Relaxed structures: Li2Mg2BiAs

In Li2Mg2BiAs, one Mg atom in 8 was replaced by Cu, Cd or In. All runs used one cell of 24 atoms, in which the atoms and the lattice relaxed.

Cu substituting for Mg in Li2Mg2BiAs (P-4m2), 1 in 8, relaxed in r2SCAN (VASP):
24
Lattice="6.2575 6.2575 0 6.3747 -6.3747 0 6.3161 -0.0586 -6.5907" pbc="T T T"
Mg 12.67 -3.259 -6.462
Li 9.503 -3.246 -6.542
Mg 15.774 -0.155 -6.462
Mg 9.49 -0.079 -6.462
Mg 12.594 3.025 -6.462
Li 6.316 -0.059 -6.434
Li 9.445 3.07 -6.44
Li 12.632 -0.117 -6.32
As 11.115 -4.858 -4.97
As 7.892 -1.634 -4.97
As 14.232 -1.717 -4.883
As 11.032 1.483 -4.883
Cu 6.316 -0.059 -3.689
Mg 9.503 -3.246 -3.501
Li 9.656 -6.361 -3.387
Li 12.618 -3.398 -3.387
Li 6.389 -3.094 -3.387
Li 9.351 -0.131 -3.387
Mg 12.632 -0.117 -3.375
Mg 9.445 3.07 -3.372
Bi 4.882 -1.492 -1.696
Bi 7.75 1.375 -1.696
Bi 7.961 -4.788 -1.642
Bi 11.046 -1.704 -1.642

Cu substituting for Mg in Li2Mg2BiAs (P-4m2), 1 in 8, relaxed in PBEsol (VASP):
24
Lattice="6.2119 6.2119 0 6.3515 -6.3515 0 6.2817 -0.0698 -6.6056" pbc="T T T"
Mg 12.615 -3.245 -6.481
Mg 15.669 -0.192 -6.481
Li 6.282 -0.07 -6.501
Mg 9.458 -0.088 -6.481
Mg 12.511 2.966 -6.481
Li 9.388 3.036 -6.374
Li 12.563 -0.14 -6.245
As 11.074 -4.862 -5.008
As 7.841 -1.629 -5.008
As 14.161 -1.737 -4.85
As 10.966 1.458 -4.85
Cu 6.282 -0.07 -3.779
Mg 9.457 -3.246 -3.572
Li 9.607 -6.339 -3.404
Li 12.551 -3.395 -3.404
Li 6.364 -3.096 -3.404
Li 9.308 -0.152 -3.404
Mg 12.563 -0.14 -3.331
Mg 9.388 3.036 -3.309
Bi 4.923 -1.429 -1.714
Bi 7.641 1.289 -1.714
Bi 7.96 -4.743 -1.643
Bi 10.955 -1.748 -1.643
Li 9.388 3.036 -0.004

Cd substituting for Mg in Li2Mg2BiAs (P-4m2), 1 in 8, relaxed in r2SCAN (VASP):
24
Lattice="6.4459 6.4459 0 6.4547 -6.4547 0 6.4503 -0.0044 -6.5178" pbc="T T T"
Li 12.901 -0.009 -6.478
Li 9.673 3.219 -6.479
Li 9.678 -3.232 -6.43
Mg 12.917 -3.235 -6.388
Li 6.45 -0.004 -6.421
Mg 9.674 0.007 -6.388
Mg 16.127 -0.025 -6.388
Mg 12.884 3.218 -6.388
As 11.264 -4.818 -4.918
As 8.091 -1.645 -4.918
As 14.516 -1.624 -4.893
As 11.285 1.607 -4.893
Mg 9.678 -3.232 -3.38
Cd 6.45 -0.004 -3.373
Mg 12.901 -0.009 -3.403
Mg 9.673 3.219 -3.416
Li 12.9 -3.275 -3.312
Li 9.635 -0.01 -3.312
Li 16.167 -0.008 -3.312
Li 12.902 3.257 -3.312
Bi 8.06 -4.849 -1.636
Bi 4.807 -1.647 -1.605
Bi 11.295 -1.614 -1.636
Bi 8.093 1.639 -1.605

Cd substituting for Mg in Li2Mg2BiAs (P-4m2), 1 in 8, relaxed in PBEsol (VASP):
24
Lattice="6.4275 6.4275 0 6.4358 -6.4358 0 6.4316 -0.0042 -6.5108" pbc="T T T"
Li 12.863 -0.008 -6.49
Li 9.645 3.21 -6.479
Li 9.65 -3.222 -6.399
Mg 12.875 -3.227 -6.381
Li 6.432 -0.004 -6.379
Mg 9.645 0.004 -6.381
Mg 16.082 -0.02 -6.381
Mg 12.851 3.21 -6.381
As 11.237 -4.809 -4.897
As 8.062 -1.635 -4.897
As 14.472 -1.617 -4.897
As 11.254 1.601 -4.897
Mg 9.65 -3.222 -3.36
Cd 6.432 -0.004 -3.354
Mg 12.863 -0.008 -3.411
Mg 9.645 3.21 -3.43
Li 12.858 -3.259 -3.319
Li 9.612 -0.014 -3.319
Li 16.114 -0.003 -3.319
Li 12.868 3.243 -3.319
Bi 8.029 -4.843 -1.631
Bi 4.787 -1.649 -1.612
Bi 11.27 -1.601 -1.631
Bi 8.076 1.64 -1.612

In substituting for Mg in Li2Mg2BiAs (P-4m2), 1 in 8, relaxed in r2SCAN (VASP):
24
Lattice="6.4422 6.4422 0 6.5249 -6.5249 0 6.4836 -0.0414 -6.549" pbc="T T T"
Li 12.967 -0.083 -6.464
Li 6.484 -0.041 -6.456
Li 9.705 3.18 -6.49
Li 9.746 -3.304 -6.445
Mg 13 -3.319 -6.415
Mg 9.731 -0.05 -6.415
Mg 16.203 -0.115 -6.415
Mg 12.934 3.153 -6.415
As 11.307 -4.865 -4.952
As 8.185 -1.742 -4.952
As 14.594 -1.71 -4.908
As 11.34 1.544 -4.908
Mg 9.705 3.18 -3.455
Mg 9.746 -3.304 -3.404
Mg 12.967 -0.083 -3.403
In 6.484 -0.041 -3.446
Li 12.974 -3.336 -3.341
Li 9.714 -0.075 -3.341
Li 16.22 -0.09 -3.341
Li 12.96 3.17 -3.341
Bi 8.133 -4.917 -1.625
Bi 4.832 -1.693 -1.611
Bi 11.359 -1.691 -1.625
Bi 8.136 1.611 -1.611

In substituting for Mg in Li2Mg2BiAs (P-4m2), 1 in 8, relaxed in PBEsol (VASP):
24
Lattice="6.4248 6.4248 0 6.5066 -6.5066 0 6.4657 -0.0409 -6.5435" pbc="T T T"
Li 12.931 -0.082 -6.507
Li 9.678 3.172 -6.523
Li 9.719 -3.294 -6.385
Mg 12.955 -3.318 -6.409
Mg 9.695 -0.058 -6.409
Mg 16.168 -0.105 -6.409
Li 6.466 -0.041 -6.404
Mg 12.908 3.154 -6.409
As 11.29 -4.865 -4.918
As 8.148 -1.724 -4.918
As 14.551 -1.702 -4.928
As 11.312 1.538 -4.928
Mg 9.678 3.172 -3.501
Mg 9.719 -3.294 -3.376
Mg 12.931 -0.082 -3.435
In 6.466 -0.041 -3.404
Li 12.946 -3.31 -3.337
Li 9.703 -0.067 -3.337
Li 16.16 -0.096 -3.337
Li 12.917 3.146 -3.337
Bi 8.095 -4.919 -1.624
Bi 4.797 -1.71 -1.617
Bi 11.343 -1.67 -1.624
Bi 8.135 1.628 -1.617
